Relaxed structures: Ru6GeSi5

One point defect at a time was put into Ru6GeSi5: Si vacancy (site 1 of 3); Ru vacancy (14-fold site). The perfect cell has 24 atoms. Its lattice was held, and the atoms relaxed.

A neutral Si vacancy (site 1 of 3) in Ru6GeSi5 (Pmmm), 24-atom cell, relaxed in r2SCAN:
{"group": "Cmmm", "cell": {"a": 5.855, "b": 17.588, "c": 5.863}, "sites": [["Ge", "2c", 0, 0.5, 0.5], ["Ge", "2d", 0, 0, 0.5], ["Ru", "8m", 0.25, 0.25, 0.2493], ["Ru", "16r", 0.2467, 0.4137, 0.2498], ["Si", "2b", 0, 0.5, 0], ["Si", "4i", 0, 0.1619, 0], ["Si", "4i", 0, 0.3331, 0], ["Si", "4j", 0, 0.1675, 0.5], ["Si", "4j", 0, 0.3365, 0.5]]}

A neutral Si vacancy (site 1 of 3) in Ru6GeSi5 (Pmmm), 24-atom cell, relaxed in PBEsol:
{"group": "Cmmm", "cell": {"a": 5.844, "b": 17.564, "c": 5.855}, "sites": [["Ge", "2c", 0, 0.5, 0.5], ["Ge", "2d", 0, 0, 0.5], ["Ru", "8m", 0.25, 0.25, 0.2493], ["Ru", "16r", 0.2472, 0.4141, 0.2493], ["Si", "2b", 0, 0.5, 0], ["Si", "4i", 0, 0.1619, 0], ["Si", "4i", 0, 0.333, 0], ["Si", "4j", 0, 0.1674, 0.5], ["Si", "4j", 0, 0.3365, 0.5]]}

A neutral Ru vacancy (14-fold site) in Ru6GeSi5 (Pmmm), 24-atom cell, relaxed in r2SCAN:
23
Lattice="5.8546 0 0 0 -5.8635 0 -2.9273 0 -8.794" pbc="T T T"
Ru 0 -4.404 -7.321
Ru 2.927 -4.397 -7.323
Ru 0 -1.424 -7.26
Ru 2.927 -1.429 -7.295
Si -1.468 -5.846 -5.86
Si 1.468 -5.846 -5.86
Si -1.46 -2.945 -5.844
Si 1.46 -2.945 -5.844
Ru 0 -4.41 -4.401
Ru 2.927 -4.414 -4.396
Ru 0 -1.473 -4.368
Ru 2.927 -1.48 -4.376
Si 1.485 -2.925 -2.933
Si 4.37 -2.925 -2.933
Si 1.499 -0.055 -2.898
Si 4.356 -0.055 -2.898
Ru 2.927 -4.476 -1.511
Ru 0 -4.421 -1.513
Ru 0 -1.43 -1.49
Ge 1.518 -2.866 -0.058
Ge 4.336 -2.866 -0.058
Si 1.482 -0.011 -0.003
Si 4.373 -0.011 -0.003

A neutral Ru vacancy (14-fold site) in Ru6GeSi5 (Pmmm), 24-atom cell, relaxed in PBEsol:
23
Lattice="5.8441 0 0 0 -5.8549 0 -2.922 0 -8.7818" pbc="T T T"
Ru 0 -4.398 -7.311
Ru 2.922 -4.393 -7.312
Ru 0 -1.423 -7.254
Ru 2.922 -1.43 -7.287
Si -1.465 -5.838 -5.85
Si 1.465 -5.838 -5.85
Si -1.458 -2.94 -5.84
Si 1.458 -2.94 -5.84
Ru 0 -4.404 -4.393
Ru 2.922 -4.406 -4.386
Ru 0 -1.471 -4.364
Ru 2.922 -1.476 -4.372
Si 1.483 -2.92 -2.926
Si 4.361 -2.92 -2.926
Si 1.495 -0.052 -2.897
Si 4.349 -0.052 -2.897
Ru 2.922 -4.466 -1.505
Ru 0 -4.414 -1.506
Ru 0 -1.429 -1.489
Ge 1.512 -2.866 -0.055
Ge 4.332 -2.866 -0.055
Si 1.48 -0.011 -0.004
Si 4.364 -0.011 -0.004
